Relaxed structures from a DFT study of Pt on Si's site in SiO2 (P3221)

They can include metastable forms and reference structures, such as a clean host or a free molecule. Learned potentials proposed many of the starting structures, and made any amorphous part.

A periodic cell (O48PtSi23, atomic moments summing to 1.8 μB), relaxed in r2SCAN:
72
Lattice="-4.9196 -8.521 0 -9.8392 0 0 0 0 -10.8317" pbc="T T T"
Si -13.439 -6.283 -10.779
Si -6.094 -1.971 -10.772
O -9.52 -1.958 -10.45
O -6.99 -5.978 -10.3
O -11.948 -6.12 -10.18
O -4.614 -1.753 -10.176
O -9.383 -6.686 -9.71
O -2.152 -2.529 -9.707
O -4.585 -6.686 -9.565
O -7.094 -2.399 -9.565
Si -10.852 -6.593 -9.09
Si -8.635 -2.177 -9.128
Si -6.091 -6.455 -9.034
Si -3.598 -2.265 -9.03
O -11.135 -8.148 -8.63
O -6.62 -7.83 -8.383
O -4.112 -3.644 -8.366
O -9.118 -3.478 -8.302
O -8.889 -0.775 -8.306
O -10.845 -5.497 -7.893
O -6.126 -5.278 -7.918
O -3.511 -1.139 -7.883
Si -10.013 -4.278 -7.214
Si -5.095 -4.242 -7.229
Pt -7.483 -0.005 -7.222
Si -2.586 0.001 -7.22
O -8.43 -7.381 -6.557
O -11.043 -3.237 -6.531
O -5.924 -3.022 -6.549
O -13.81 -7.745 -6.146
O -4.205 -5.045 -6.139
O -9.033 -4.876 -6.075
O -1.698 -0.688 -6.058
O -6.224 -0.378 -5.805
Si -8.518 -6.254 -5.41
Si -11.007 -2.064 -5.411
Si -3.716 -6.347 -5.319
Si -5.931 -1.931 -5.349
O -12.015 -6.127 -4.882
O -9.498 -1.84 -4.882
O -7.071 -5.991 -4.734
O -4.462 -1.838 -4.731
O -9.533 -6.766 -4.263
O -7.024 -2.409 -4.258
O -2.065 -2.542 -4.145
O -4.601 -6.569 -3.997
Si -11.015 -6.547 -3.672
Si -8.516 -2.239 -3.663
Si -6.126 -6.463 -3.509
Si -3.536 -2.332 -3.516
O -6.606 -7.907 -2.975
O -9.029 -3.621 -3.008
O -11.544 -7.879 -2.941
O -4.159 -3.678 -2.89
O -10.959 -5.372 -2.567
O -8.518 -1.104 -2.511
O -3.534 -1.182 -2.385
O -6.126 -5.372 -2.316
Si -10.026 -4.244 -1.899
Si -12.496 -8.519 -1.806
Si -7.533 -8.52 -1.805
Si -5.101 -4.274 -1.712
O -11.051 -3.144 -1.297
O -8.458 -7.339 -1.227
O -13.44 -7.412 -1.105
O -6.032 -3.14 -1.052
O -9.092 -4.846 -0.718
O -6.631 -0.638 -0.664
O -4.112 -4.897 -0.596
O -1.688 -0.611 -0.631
Si -8.462 -6.19 -0.095
Si -1.208 -2.056 -0.101

A periodic cell (O48PtSi23, charge +2), relaxed in r2SCAN:
72
Lattice="-4.9196 -8.521 0 -9.8392 0 0 0 0 -10.8317" pbc="T T T"
Si -6.076 -1.975 -10.819
O -6.988 -5.992 -10.285
O -9.539 -1.843 -10.34
O -11.982 -6.018 -10.231
O -4.619 -1.734 -10.186
O -9.425 -6.639 -9.694
O -2.149 -2.494 -9.672
O -4.568 -6.761 -9.608
O -7.063 -2.414 -9.572
Si -6.073 -6.515 -9.051
Si -10.887 -6.385 -9.142
Si -8.6 -2.307 -9.138
Si -3.612 -2.255 -9.029
O -11.257 -7.991 -8.643
O -6.629 -7.886 -8.413
O -4.133 -3.649 -8.408
O -9.098 -3.577 -8.318
O -8.82 -0.925 -8.139
O -10.928 -5.436 -7.856
O -6.068 -5.371 -7.9
O -3.567 -1.145 -7.854
Si -5.072 -4.283 -7.268
Pt -7.39 -0.079 -7.288
Si -7.533 -8.519 -7.23
Si -10.03 -4.258 -7.165
O -8.486 -7.383 -6.587
O -5.958 -3.092 -6.576
O -11.011 -3.155 -6.537
O -13.648 -7.65 -6.331
O -4.127 -4.989 -6.149
O -1.673 -0.621 -6.068
O -9.074 -4.885 -6.039
O -6.477 -0.549 -5.753
Si -8.525 -6.271 -5.414
Si -10.984 -1.992 -5.404
Si -13.459 -6.274 -5.344
Si -5.967 -2.124 -5.3
O -9.465 -1.779 -4.874
O -11.95 -6.112 -4.846
O -7.055 -6.018 -4.796
O -4.511 -1.825 -4.749
O -9.507 -6.794 -4.239
O -4.604 -6.72 -4.164
O -7.047 -2.548 -4.21
O -2.066 -2.464 -4.158
Si -10.969 -6.562 -3.61
Si -6.112 -6.509 -3.584
Si -8.544 -2.268 -3.632
Si -3.536 -2.287 -3.527
O -11.522 -7.927 -2.962
O -6.611 -7.913 -2.987
O -9.103 -3.643 -3.023
O -4.125 -3.662 -2.929
O -10.951 -5.418 -2.473
O -8.492 -1.142 -2.478
O -6.041 -5.386 -2.43
O -3.57 -1.147 -2.394
Si -10.031 -4.248 -1.853
Si -7.55 -8.497 -1.81
Si -5.095 -4.254 -1.771
Si -7.567 -0.002 -1.809
O -13.418 -7.37 -1.17
O -8.475 -7.314 -1.224
O -11.01 -3.12 -1.23
O -6.044 -3.113 -1.128
O -9.059 -4.802 -0.673
O -4.175 -4.871 -0.598
O -6.658 -0.611 -0.613
O -1.706 -0.582 -0.63
Si -8.453 -6.177 -0.089
Si -1.225 -2.005 -0.067
Si -3.636 -6.26 -0.002

A periodic cell (O48PtSi23, charge -2), relaxed in r2SCAN:
72
Lattice="-4.9196 -8.521 0 -9.8392 0 0 0 0 -10.8317" pbc="T T T"
Si -8.481 -6.395 -10.798
Si -10.893 -1.963 -10.742
O -11.901 -6.181 -10.39
Si -6.291 -1.54 -10.422
O -7.08 -6.008 -10.108
O -4.693 -1.404 -9.998
O -2.286 -2.394 -9.819
O -9.621 -1.803 -9.774
O -9.467 -7.038 -9.721
O -4.569 -6.473 -9.669
O -7.209 -2.578 -9.513
Si -11.048 -7.086 -9.302
O -6.638 -0.076 -9.324
Si -6.001 -6.34 -8.956
Si -3.646 -2.091 -9.029
O -9.346 -4.221 -8.758
Si -8.644 -2.709 -8.789
O -4.13 -3.512 -8.451
O -6.452 -7.748 -8.293
O -11.032 -6.133 -7.945
O -6.004 -5.191 -7.82
O -3.331 -1.098 -7.776
Si -10.092 -4.89 -7.466
Si -5.021 -4.047 -7.213
O -8.61 -2.427 -7.214
Si -2.224 -0.116 -7.16
O -11.003 -3.782 -6.667
O -5.831 -2.822 -6.597
Pt -8.747 -0.552 -6.58
O -1.05 -1.089 -6.522
O -8.955 -5.437 -6.439
O -4.162 -7.149 -6.31
O -6.797 -0.354 -6.184
O -4.057 -4.612 -6.06
O -7.8 -7.77 -5.988
Si -11.03 -2.525 -5.658
Si -6.221 -1.685 -5.515
Si -8.352 -6.408 -5.316
Si -3.68 -6.015 -5.34
O -11.952 -5.945 -4.888
O -2.595 -2.477 -4.869
O -4.889 -1.331 -4.63
O -7.105 -5.719 -4.545
O -9.905 -2.526 -4.524
O -7.214 -2.416 -4.442
O -9.507 -6.779 -4.251
O -4.502 -6.066 -3.934
Si -3.723 -2.046 -3.784
Si -10.973 -6.381 -3.687
Si -8.58 -2.275 -3.636
Si -6.008 -6.085 -3.391
O -11.579 -7.63 -2.88
O -6.321 -7.581 -2.87
O -4.294 -3.275 -2.91
O -8.662 -0.851 -2.857
O -10.778 -5.11 -2.694
O -3.061 -1.03 -2.721
O -8.638 -3.494 -2.578
O -6.1 -5.028 -2.18
Si -12.658 -8.393 -1.939
Si -7.213 -8.446 -1.857
Si -9.819 -4.214 -1.753
Si -5.07 -3.893 -1.597
O -8.279 -7.47 -1.156
O -13.619 -7.295 -1.227
O -10.722 -3.08 -1.058
O -6.947 -0.712 -0.855
O -3.936 -4.711 -0.732
O -5.848 -2.843 -0.727
O -1.38 -0.58 -0.689
O -9.118 -5.091 -0.627
Si -3.588 -6.149 -0.087

A periodic cell (O48PtSi23, charge -4), relaxed in r2SCAN:
72
Lattice="-4.9196 -8.521 0 -9.8392 0 0 0 0 -10.8317" pbc="T T T"
Si -13.413 -6.29 -10.828
Si -10.917 -2.044 -10.813
Si -8.645 -6.328 -10.677
Si -6.109 -1.661 -10.485
O -11.886 -6.2 -10.348
O -9.456 -1.856 -10.218
O -4.446 -1.726 -10.237
O -7.169 -5.986 -10.113
O -4.671 -6.435 -9.658
O -2.077 -2.572 -9.657
O -7.107 -2.603 -9.553
O -9.544 -6.833 -9.47
O -6.238 -0.272 -9.44
Si -11.164 -6.917 -8.989
Si -6.093 -6.331 -8.95
Si -3.533 -2.225 -9.034
Si -8.581 -2.384 -8.895
O -9.15 -3.914 -8.607
O -6.493 -7.751 -8.295
O -4.141 -3.536 -8.323
Pt -12.512 -8.275 -8.016
O -11.061 -5.545 -7.957
O -3.342 -1.103 -7.888
O -6.115 -5.171 -7.824
O -8.856 -1.575 -7.584
Si -10.076 -4.443 -7.393
Si -5.144 -4.049 -7.153
Si -2.418 -0.009 -7.169
O -13.76 -7.269 -6.714
O -10.988 -3.301 -6.66
O -6.01 -2.837 -6.562
O -8.281 -7.477 -6.411
O -9.098 -5.002 -6.194
O -1.505 -0.731 -6.057
O -4.272 -4.732 -5.98
Si -3.744 -6.237 -5.556
Si -10.88 -2.179 -5.511
O -6.575 -0.304 -5.503
Si -8.562 -6.277 -5.386
Si -6.056 -1.741 -5.314
O -12.102 -5.958 -4.92
O -9.436 -2.131 -4.836
O -4.482 -1.78 -4.805
O -7.191 -5.903 -4.609
O -9.63 -6.759 -4.28
O -2.065 -2.567 -4.29
O -4.674 -6.593 -4.231
O -6.912 -2.574 -4.136
Si -11.129 -6.455 -3.752
Si -8.411 -2.329 -3.62
Si -3.511 -2.247 -3.635
Si -6.076 -6.329 -3.506
O -11.702 -7.653 -2.877
O -4.111 -3.509 -2.856
O -6.54 -7.706 -2.794
O -8.858 -3.648 -2.786
O -10.95 -5.222 -2.694
O -8.598 -1.04 -2.656
O -3.363 -1.072 -2.525
O -6.001 -5.2 -2.363
Si -12.579 -8.518 -1.848
Si -9.99 -4.279 -1.825
Si -7.462 -8.481 -1.722
Si -5.031 -4.094 -1.642
O -10.912 -3.107 -1.204
O -13.585 -7.533 -1.039
O -8.478 -7.466 -1.004
O -6.628 -0.794 -0.96
O -3.94 -4.913 -0.755
O -5.887 -3.07 -0.808
O -9.241 -5.052 -0.633
O -1.614 -0.64 -0.588

A periodic cell (O48PtSi23, charge -3, atomic moments summing to 0.9 μB), relaxed in r2SCAN:
72
Lattice="-4.9196 -8.521 0 -9.8392 0 0 0 0 -10.8317" pbc="T T T"
Si -10.92 -1.994 -10.807
Si -8.592 -6.337 -10.707
Si -6.147 -1.658 -10.509
O -11.923 -6.169 -10.246
O -4.52 -1.666 -10.183
O -7.108 -6.046 -10.137
O -9.491 -1.768 -10.142
O -4.627 -6.649 -9.679
O -2.12 -2.513 -9.684
O -9.501 -6.874 -9.518
O -7.141 -2.533 -9.532
O -6.364 -0.163 -9.443
Si -11.096 -6.937 -8.998
Si -6.058 -6.458 -8.98
Si -3.568 -2.22 -9.032
Si -8.621 -2.397 -8.862
O -9.197 -3.924 -8.623
O -4.126 -3.588 -8.386
O -6.502 -7.86 -8.317
O -10.962 -5.65 -7.89
O -6.029 -5.298 -7.857
Pt -12.465 -8.3 -7.805
O -3.431 -1.131 -7.843
O -8.83 -1.641 -7.506
Si -10.058 -4.457 -7.364
Si -5.091 -4.143 -7.207
Si -2.473 -0.032 -7.165
O -11.018 -3.331 -6.67
O -5.995 -2.963 -6.613
O -13.72 -7.361 -6.49
O -8.275 -7.422 -6.445
O -9.04 -4.935 -6.168
O -4.193 -4.754 -6.021
O -1.586 -0.76 -6.042
O -6.45 -0.351 -5.995
Si -3.689 -6.205 -5.451
Si -10.996 -2.219 -5.503
Si -6.077 -1.781 -5.481
Si -8.5 -6.23 -5.392
O -12.027 -5.911 -4.871
O -9.592 -2.111 -4.761
O -4.596 -1.713 -4.776
O -7.114 -5.871 -4.639
O -9.561 -6.711 -4.274
O -2.219 -2.651 -4.34
O -7.028 -2.403 -4.28
O -4.605 -6.489 -4.113
Si -11.048 -6.425 -3.712
Si -8.487 -2.291 -3.631
Si -3.612 -2.243 -3.635
Si -6.062 -6.306 -3.478
O -11.629 -7.748 -3.022
O -6.54 -7.713 -2.844
O -8.83 -3.644 -2.799
O -4.219 -3.492 -2.834
O -10.906 -5.271 -2.575
O -8.596 -1.026 -2.624
O -3.377 -1.076 -2.539
O -6.059 -5.211 -2.294
Si -12.528 -8.486 -1.904
Si -7.464 -8.474 -1.766
Si -9.93 -4.263 -1.784
Si -5.1 -4.083 -1.598
O -13.475 -7.412 -1.151
O -10.847 -3.082 -1.176
O -8.479 -7.443 -1.067
O -6.595 -0.711 -0.946
O -5.958 -3.036 -0.792
O -4.015 -4.852 -0.652
O -9.163 -5.009 -0.59
O -1.61 -0.609 -0.623
Si -13.406 -6.26 -0.006

A periodic cell (O48PtSi23, charge -1, atomic moments summing to 0.9 μB), relaxed in r2SCAN:
72
Lattice="-4.9196 -8.521 0 -9.8392 0 0 0 0 -10.8317" pbc="T T T"
Si -13.428 -6.284 -10.75
Si -6.107 -1.983 -10.761
O -9.517 -2.078 -10.503
O -7.013 -5.971 -10.305
O -11.936 -6.115 -10.168
O -4.62 -1.757 -10.178
O -9.398 -6.723 -9.717
O -2.166 -2.542 -9.721
O -7.109 -2.43 -9.581
O -4.603 -6.591 -9.543
Si -10.866 -6.651 -9.064
Si -8.642 -2.08 -9.139
Si -6.112 -6.41 -9.024
Si -3.604 -2.263 -9.031
O -11.171 -8.181 -8.642
O -8.858 -0.608 -8.562
O -6.622 -7.789 -8.367
O -4.119 -3.63 -8.349
O -9.125 -3.358 -8.24
O -10.794 -5.486 -7.925
O -6.181 -5.215 -7.929
O -3.489 -1.124 -7.902
Si -7.491 -8.516 -7.217
Si -9.998 -4.258 -7.227
Si -5.11 -4.23 -7.214
Pt -7.49 -0.09 -7.194
O -8.41 -7.388 -6.535
O -11.073 -3.281 -6.506
O -5.892 -3.004 -6.502
O -4.228 -5.122 -6.195
O -13.802 -7.839 -6.069
O -9.016 -4.872 -6.089
O -1.689 -0.714 -6.067
O -6.182 -0.31 -5.714
Si -8.52 -6.247 -5.408
Si -11.004 -2.09 -5.41
Si -3.723 -6.413 -5.349
Si -5.925 -1.857 -5.335
O -12.031 -6.115 -4.896
O -9.492 -1.891 -4.89
O -7.077 -5.985 -4.718
O -4.441 -1.848 -4.717
O -9.535 -6.743 -4.259
O -6.998 -2.406 -4.233
O -2.049 -2.545 -4.125
O -4.596 -6.524 -3.992
Si -11.034 -6.546 -3.701
Si -8.498 -2.237 -3.668
Si -6.117 -6.458 -3.505
Si -3.527 -2.341 -3.509
O -6.589 -7.911 -2.974
O -9.008 -3.607 -2.976
O -11.56 -7.845 -2.913
O -4.159 -3.684 -2.887
O -10.969 -5.355 -2.609
O -8.539 -1.076 -2.537
O -3.513 -1.196 -2.371
O -6.13 -5.383 -2.296
Si -10.042 -4.246 -1.911
Si -12.511 -8.517 -1.798
Si -2.592 -0.009 -1.801
Si -5.091 -4.287 -1.707
O -11.096 -3.16 -1.327
O -8.441 -7.349 -1.232
O -13.458 -7.441 -1.054
O -6.016 -3.16 -1.036
O -9.133 -4.879 -0.728
O -6.629 -0.669 -0.695
O -4.074 -4.911 -0.621
O -1.668 -0.626 -0.63
Si -8.485 -6.208 -0.092
Si -1.208 -2.09 -0.114

A periodic cell (O48PtSi23, charge +1, atomic moments summing to 0.9 μB), relaxed in r2SCAN:
72
Lattice="-4.9196 -8.521 0 -9.8392 0 0 0 0 -10.8317" pbc="T T T"
Si -3.623 -6.256 -10.825
Si -6.075 -1.977 -10.821
O -9.523 -1.891 -10.38
O -6.991 -5.991 -10.281
O -11.967 -5.99 -10.249
O -4.61 -1.741 -10.195
O -9.421 -6.676 -9.709
O -2.145 -2.499 -9.672
O -4.567 -6.717 -9.593
O -7.058 -2.453 -9.607
Si -10.895 -6.457 -9.158
Si -8.58 -2.242 -9.136
Si -6.071 -6.486 -9.04
Si -3.608 -2.253 -9.034
O -11.355 -8.035 -8.771
O -6.618 -7.859 -8.394
O -4.131 -3.636 -8.388
O -9.089 -3.526 -8.314
O -8.753 -0.842 -8.234
O -10.888 -5.469 -7.886
O -6.086 -5.332 -7.899
O -3.554 -1.131 -7.872
Si -7.52 -8.52 -7.226
Si -10.014 -4.267 -7.204
Si -5.084 -4.256 -7.246
Pt -7.346 -0.014 -7.229
O -8.475 -7.396 -6.57
O -5.953 -3.05 -6.564
O -11.016 -3.192 -6.549
O -13.67 -7.675 -6.249
O -4.16 -4.995 -6.134
O -9.058 -4.89 -6.066
O -1.679 -0.655 -6.07
O -6.458 -0.499 -5.666
Si -8.528 -6.267 -5.415
Si -10.984 -2.029 -5.417
Si -3.654 -6.289 -5.326
Si -5.973 -2.072 -5.286
O -9.472 -1.814 -4.878
O -11.975 -6.089 -4.844
O -7.064 -6.015 -4.78
O -4.502 -1.835 -4.734
O -9.524 -6.776 -4.247
O -7.042 -2.555 -4.198
O -2.064 -2.502 -4.168
O -4.605 -6.651 -4.092
Si -10.992 -6.552 -3.625
Si -6.121 -6.491 -3.558
Si -8.54 -2.274 -3.634
Si -3.53 -2.314 -3.529
O -11.539 -7.911 -2.962
O -6.61 -7.912 -2.985
O -9.102 -3.643 -3.01
O -4.126 -3.687 -2.933
O -10.958 -5.418 -2.48
O -8.503 -1.134 -2.492
O -6.098 -5.375 -2.393
O -3.543 -1.174 -2.393
Si -10.041 -4.254 -1.851
Si -7.536 -8.515 -1.807
Si -5.104 -4.262 -1.772
Si -7.573 -0.004 -1.81
O -8.461 -7.334 -1.221
O -11.04 -3.14 -1.239
O -13.426 -7.388 -1.143
O -6.027 -3.103 -1.141
O -9.067 -4.825 -0.684
O -4.171 -4.878 -0.611
O -6.641 -0.622 -0.644
O -1.689 -0.599 -0.631
Si -8.456 -6.191 -0.087
Si -1.207 -2.028 -0.069

A periodic cell (O48PtSi23, charge +1, atomic moments summing to 2.7 μB), relaxed in r2SCAN:
72
Lattice="-4.9196 -8.521 0 -9.8392 0 0 0 0 -10.8317" pbc="T T T"
Si -13.452 -6.283 -10.799
Si -6.073 -1.965 -10.804
O -9.535 -1.941 -10.457
O -6.998 -5.993 -10.308
O -11.963 -6.144 -10.176
O -4.613 -1.736 -10.171
O -9.393 -6.69 -9.703
O -2.151 -2.53 -9.701
O -4.588 -6.702 -9.579
O -7.08 -2.422 -9.6
Si -8.617 -2.221 -9.185
Si -10.853 -6.547 -9.092
Si -6.097 -6.473 -9.051
Si -3.599 -2.267 -9.029
O -11.123 -8.119 -8.549
O -6.603 -7.856 -8.39
O -4.12 -3.652 -8.381
O -8.775 -0.731 -8.405
O -9.117 -3.445 -8.282
O -10.858 -5.47 -7.891
O -6.132 -5.303 -7.927
O -3.516 -1.15 -7.869
Si -5.101 -4.263 -7.256
Si -10.02 -4.258 -7.198
Pt -7.502 -0.004 -7.228
Si -2.59 0.001 -7.225
O -8.436 -7.373 -6.577
O -5.936 -3.049 -6.563
O -11.048 -3.215 -6.528
O -4.204 -5.078 -6.169
O -13.701 -7.79 -6.061
O -9.041 -4.87 -6.072
O -1.673 -0.66 -6.065
O -6.216 -0.408 -5.896
Si -8.519 -6.253 -5.42
Si -11.011 -2.044 -5.404
Si -5.933 -1.978 -5.355
Si -3.7 -6.305 -5.274
O -12.002 -6.108 -4.858
O -9.499 -1.822 -4.88
O -7.071 -5.99 -4.748
O -4.474 -1.83 -4.745
O -9.532 -6.782 -4.277
O -7.04 -2.391 -4.271
O -2.073 -2.519 -4.146
O -4.616 -6.591 -4.002
Si -10.995 -6.558 -3.65
Si -8.531 -2.243 -3.654
Si -6.149 -6.467 -3.509
Si -3.546 -2.326 -3.521
O -11.548 -7.908 -2.972
O -6.633 -7.907 -2.979
O -9.044 -3.631 -3.016
O -4.155 -3.695 -2.927
O -10.941 -5.406 -2.527
O -8.515 -1.122 -2.492
O -3.566 -1.183 -2.386
O -6.131 -5.37 -2.325
Si -10.026 -4.247 -1.887
Si -7.561 -8.52 -1.808
Si -7.575 -0.001 -1.811
Si -5.095 -4.274 -1.736
O -11.061 -3.148 -1.298
O -8.488 -7.337 -1.232
O -13.436 -7.399 -1.133
O -6.009 -3.111 -1.101
O -9.09 -4.829 -0.694
O -4.119 -4.89 -0.603
O -6.634 -0.615 -0.645
O -1.713 -0.611 -0.636
Si -8.471 -6.193 -0.099
Si -1.231 -2.054 -0.111

A periodic cell (O48PtSi23, charge +2), relaxed in r2SCAN:
72
Lattice="-4.9196 -8.521 0 -9.8392 0 0 0 0 -10.8317" pbc="T T T"
Si -6.066 -1.983 -10.82
O -9.549 -1.883 -10.355
O -7.015 -5.918 -10.268
O -12.021 -6.091 -10.167
O -4.619 -1.732 -10.172
O -9.447 -6.59 -9.689
O -2.152 -2.49 -9.664
O -4.627 -6.79 -9.645
O -7.062 -2.371 -9.546
Si -8.619 -2.362 -9.16
Si -6.103 -6.492 -9.056
Si -10.9 -6.382 -9.09
Si -3.611 -2.253 -9.017
O -11.116 -8.001 -8.539
O -6.693 -7.853 -8.428
O -4.142 -3.644 -8.395
O -9.075 -3.639 -8.335
O -8.839 -1.005 -8.106
O -6.063 -5.364 -7.889
O -10.949 -5.413 -7.823
O -3.568 -1.155 -7.831
Pt -7.357 -0.22 -7.355
Si -5.082 -4.268 -7.254
Si -7.553 -8.503 -7.224
Si -10.015 -4.262 -7.149
O -13.422 -7.297 -6.752
O -8.519 -7.394 -6.557
O -5.976 -3.061 -6.58
O -10.961 -3.118 -6.547
O -4.161 -4.941 -6.093
O -1.645 -0.583 -6.09
O -9.062 -4.886 -6.02
O -6.669 -0.607 -5.689
Si -13.406 -6.273 -5.403
Si -8.514 -6.272 -5.386
Si -1.134 -1.954 -5.414
Si -6.007 -2.141 -5.263
O -9.456 -1.743 -4.87
O -11.927 -6.093 -4.83
O -7.027 -6.037 -4.807
O -4.558 -1.795 -4.73
O -4.568 -6.826 -4.278
O -9.488 -6.771 -4.194
O -7.068 -2.612 -4.174
O -2.084 -2.418 -4.19
Si -10.966 -6.565 -3.592
Si -6.033 -6.536 -3.63
Si -8.569 -2.281 -3.62
Si -3.541 -2.236 -3.527
O -11.522 -7.949 -2.979
O -6.563 -7.908 -2.978
O -9.18 -3.646 -3.046
O -4.095 -3.607 -2.899
O -5.945 -5.399 -2.486
O -8.488 -1.168 -2.46
O -10.98 -5.447 -2.428
O -3.567 -1.085 -2.407
Si -7.528 -8.457 -1.808
Si -5.059 -4.259 -1.771
Si -10.079 -4.244 -1.849
Si -7.56 -0.016 -1.816
O -13.409 -7.385 -1.177
O -8.452 -7.273 -1.216
O -11.063 -3.111 -1.243
O -6.04 -3.155 -1.094
O -9.08 -4.761 -0.672
O -4.139 -4.879 -0.596
O -6.639 -0.626 -0.628
O -1.709 -0.567 -0.617
Si -8.471 -6.134 -0.084
Si -1.243 -2.003 -0.073
Si -3.653 -6.287 0

A periodic cell (O48PtSi23, charge +1, atomic moments summing to 0.9 μB), relaxed in r2SCAN:
72
Lattice="-4.9196 -8.521 0 -9.8392 0 0 0 0 -10.8317" pbc="T T T"
Si -3.637 -6.258 -10.78
Si -6.094 -1.935 -10.784
O -7.025 -6.046 -10.27
O -9.55 -1.842 -10.302
O -11.999 -6.03 -10.162
O -4.617 -1.715 -10.185
O -9.458 -6.692 -9.705
O -2.176 -2.543 -9.688
O -4.595 -6.783 -9.588
O -7.075 -2.371 -9.557
Si -10.908 -6.494 -9.079
Si -8.594 -2.19 -9.066
Si -6.098 -6.553 -9.041
Si -3.628 -2.27 -9.033
O -11.282 -8.04 -8.568
O -6.618 -7.934 -8.394
O -4.189 -3.653 -8.412
O -9.068 -3.508 -8.277
O -8.818 -0.838 -8.107
O -10.875 -5.438 -7.862
O -6.093 -5.405 -7.891
O -3.558 -1.175 -7.849
Si -5.12 -4.291 -7.266
Si -10.007 -4.244 -7.18
Si -2.627 -0.021 -7.215
Pt -12.412 -8.446 -7.071
O -8.448 -7.348 -6.611
O -6.021 -3.145 -6.552
O -11.013 -3.169 -6.529
O -13.871 -7.609 -6.262
O -4.165 -4.959 -6.132
O -6.052 -0.537 -6.07
O -9.06 -4.863 -6.03
O -1.759 -0.658 -6.008
Si -8.528 -6.26 -5.423
Si -5.925 -2.066 -5.37
Si -1.181 -2.025 -5.382
Si -3.732 -6.25 -5.3
O -12.013 -6.187 -4.905
O -4.472 -1.934 -4.75
O -9.522 -1.744 -4.839
O -7.084 -6.009 -4.74
O -9.545 -6.812 -4.291
O -7.061 -2.32 -4.281
O -2.062 -2.562 -4.127
O -4.626 -6.583 -4.024
Si -11 -6.549 -3.661
Si -8.543 -2.196 -3.634
Si -6.155 -6.469 -3.501
Si -3.535 -2.363 -3.504
O -11.54 -7.89 -2.959
O -6.618 -7.907 -2.951
O -9.025 -3.6 -3.013
O -4.149 -3.708 -2.866
O -10.943 -5.351 -2.585
O -8.518 -1.09 -2.46
O -3.555 -1.188 -2.406
O -6.146 -5.359 -2.33
Si -10 -4.236 -1.889
Si -12.491 -8.487 -1.794
Si -2.639 -0.014 -1.796
Si -5.139 -4.258 -1.7
O -8.505 -7.371 -1.214
O -10.977 -3.124 -1.238
O -13.414 -7.335 -1.149
O -6.06 -3.086 -1.087
O -9.069 -4.863 -0.719
O -6.64 -0.581 -0.628
O -1.717 -0.618 -0.616
O -4.209 -4.872 -0.532
Si -8.493 -6.225 -0.082
Si -1.207 -2.035 -0.046

A periodic cell (O48PtSi23, atomic moments summing to 1.8 μB), relaxed in r2SCAN:
72
Lattice="-4.9196 -8.521 0 -9.8392 0 0 0 0 -10.8317" pbc="T T T"
Si -8.491 -6.291 -10.823
Si -10.926 -1.968 -10.764
O -11.991 -5.834 -10.311
O -4.617 -1.822 -10.256
O -7.101 -6.015 -10.067
O -9.476 -1.759 -10.076
O -9.603 -6.903 -9.818
O -7.043 -2.739 -9.84
O -4.602 -6.639 -9.618
O -2.133 -2.454 -9.64
Si -11.061 -6.561 -9.207
Si -8.446 -2.532 -9.093
Si -3.615 -2.232 -9.055
O -11.89 -7.945 -8.924
Si -6.041 -6.428 -8.929
O -9.086 -3.917 -8.568
O -6.524 -7.816 -8.268
O -4.112 -3.585 -8.336
O -10.862 -5.624 -7.908
O -3.566 -1.057 -7.949
O -5.974 -5.299 -7.763
O -8.149 -1.768 -7.695
Si -9.971 -4.423 -7.308
Pt -7.603 -0.013 -7.193
Si -2.585 -0.016 -7.209
Si -5.067 -4.11 -7.144
O -12.905 -6.732 -6.695
O -10.892 -3.249 -6.678
O -5.971 -2.906 -6.556
O -8.492 -7.496 -6.48
O -9.021 -4.955 -6.115
O -1.61 -0.737 -6.145
O -4.19 -4.618 -5.88
Si -10.968 -2.135 -5.499
O -7.008 -0.627 -5.463
Si -8.555 -6.312 -5.383
Si -3.521 -5.98 -5.331
Si -6.162 -2.012 -5.222
O -7.083 -6.092 -4.774
O -9.537 -1.94 -4.79
O -4.703 -1.669 -4.617
O -12.016 -5.724 -4.496
O -4.581 -6.795 -4.417
O -2.203 -2.554 -4.374
O -9.589 -6.716 -4.211
O -7.079 -2.766 -4.125
Si -6.01 -6.585 -3.682
Si -8.555 -2.37 -3.582
Si -3.584 -2.262 -3.608
Si -11.005 -6.471 -3.479
O -6.462 -7.98 -3.01
O -4.067 -3.679 -3.014
O -11.58 -7.872 -2.942
O -9.108 -3.721 -2.912
O -5.932 -5.464 -2.527
O -8.493 -1.173 -2.488
O -3.393 -1.194 -2.407
O -10.88 -5.495 -2.205
Si -5.055 -4.277 -1.894
Si -7.586 -0.023 -1.802
Si -2.475 -0.011 -1.807
Si -9.967 -4.287 -1.68
O -5.989 -3.098 -1.335
O -8.301 -7.334 -1.216
O -13.43 -7.412 -1.107
O -10.867 -3.099 -1.08
O -4.19 -4.861 -0.673
O -6.63 -0.674 -0.675
O -1.557 -0.578 -0.6
O -8.972 -4.856 -0.549
Si -6.062 -2.064 -0.1
Si -3.634 -6.215 -0.01
